Relaxed structures: Cu2InGaTe4

In Cu2InGaTe4, one Ga atom in 4 was replaced by Si, Zn or Ge. All runs used one cell of 32 atoms, in which the atoms and the lattice relaxed.

Si substituting for Ga in Cu2InGaTe4 (I-42m), 1 in 4, relaxed in r2SCAN (VASP):
{"group": "I-4m2", "cell": {"a": 8.746, "c": 24.143}, "sites": [["Cu", "16j", 0.2473, 0.2493, 0.8754], ["Ga", "2b", 0, 0, 0.5], ["Ga", "2c", 0, 0.5, 0.25], ["Ga", "2d", 0, 0.5, 0.75], ["In", "4e", 0, 0, 0.2525], ["In", "4f", 0, 0.5, 0.5006], ["Si", "2a", 0, 0, 0], ["Te", "8i", 0, 0.2326, 0.0669], ["Te", "8i", 0, 0.2372, 0.5688], ["Te", "8i", 0, 0.2606, 0.8176], ["Te", "8i", 0, 0.2658, 0.3202]]}

Si substituting for Ga in Cu2InGaTe4 (I-42m), 1 in 4, relaxed in PBEsol (GPAW):
{"group": "I-4m2", "cell": {"a": 8.681, "c": 23.922}, "sites": [["Cu", "16j", 0.2473, 0.2491, 0.8753], ["Ga", "2b", 0, 0, 0.5], ["Ga", "2c", 0, 0.5, 0.25], ["Ga", "2d", 0, 0.5, 0.75], ["In", "4e", 0, 0, 0.2527], ["In", "4f", 0, 0.5, 0.5008], ["Si", "2a", 0, 0, 0], ["Te", "8i", 0, 0.2335, 0.0676], ["Te", "8i", 0, 0.2378, 0.5696], ["Te", "8i", 0, 0.2596, 0.8182], ["Te", "8i", 0, 0.2653, 0.321]]}

Zn substituting for Ga in Cu2InGaTe4 (I-42m), 1 in 4, relaxed in r2SCAN (VASP):
{"group": "I-4m2", "cell": {"a": 8.651, "c": 24.533}, "sites": [["Cu", "16j", 0.2484, 0.2511, 0.3755], ["Ga", "2b", 0, 0, 0.5], ["Ga", "2c", 0, 0.5, 0.25], ["Ga", "2d", 0, 0.5, 0.75], ["In", "4e", 0, 0, 0.2486], ["In", "4f", 0, 0.5, 0.0027], ["Te", "8i", 0, 0.2362, 0.0681], ["Te", "8i", 0, 0.2391, 0.5677], ["Te", "8i", 0, 0.2603, 0.3177], ["Te", "8i", 0, 0.2635, 0.8191], ["Zn", "2a", 0, 0, 0]]}

Zn substituting for Ga in Cu2InGaTe4 (I-42m), 1 in 4, relaxed in PBEsol (GPAW):
{"group": "I-4m2", "cell": {"a": 8.581, "c": 24.301}, "sites": [["Cu", "16j", 0.2486, 0.2511, 0.3755], ["Ga", "2b", 0, 0, 0.5], ["Ga", "2c", 0, 0.5, 0.25], ["Ga", "2d", 0, 0.5, 0.75], ["In", "4e", 0, 0, 0.2488], ["In", "4f", 0, 0.5, 0.0026], ["Te", "8i", 0, 0.2356, 0.0684], ["Te", "8i", 0, 0.24, 0.5685], ["Te", "8i", 0, 0.2597, 0.3185], ["Te", "8i", 0, 0.2626, 0.8198], ["Zn", "2a", 0, 0, 0]]}

Ge substituting for Ga in Cu2InGaTe4 (I-42m), 1 in 4, relaxed in r2SCAN (VASP):
{"group": "I-4m2", "cell": {"a": 8.719, "c": 24.449}, "sites": [["Cu", "16j", 0.2484, 0.2488, 0.6257], ["Ga", "2b", 0, 0, 0.5], ["Ga", "2c", 0, 0.5, 0.25], ["Ga", "2d", 0, 0.5, 0.75], ["Ge", "2a", 0, 0, 0], ["In", "4e", 0, 0, 0.2487], ["In", "4f", 0, 0.5, 0.0001], ["Te", "8i", 0, 0.2377, 0.5681], ["Te", "8i", 0, 0.2454, 0.0709], ["Te", "8i", 0, 0.2607, 0.3175], ["Te", "8i", 0, 0.2637, 0.8187]]}

Ge substituting for Ga in Cu2InGaTe4 (I-42m), 1 in 4, relaxed in PBEsol (GPAW):
{"group": "I-4m2", "cell": {"a": 8.667, "c": 24.137}, "sites": [["Cu", "16j", 0.2487, 0.2497, 0.6255], ["Ga", "2b", 0, 0, 0.5], ["Ga", "2c", 0, 0.5, 0.25], ["Ga", "2d", 0, 0.5, 0.75], ["Ge", "2a", 0, 0, 0], ["In", "4e", 0, 0, 0.2496], ["In", "4f", 0, 0.5, 0.5003], ["Te", "8i", 0, 0.238, 0.5691], ["Te", "8i", 0, 0.2437, 0.071], ["Te", "8i", 0, 0.261, 0.3189], ["Te", "8i", 0, 0.2619, 0.8192]]}
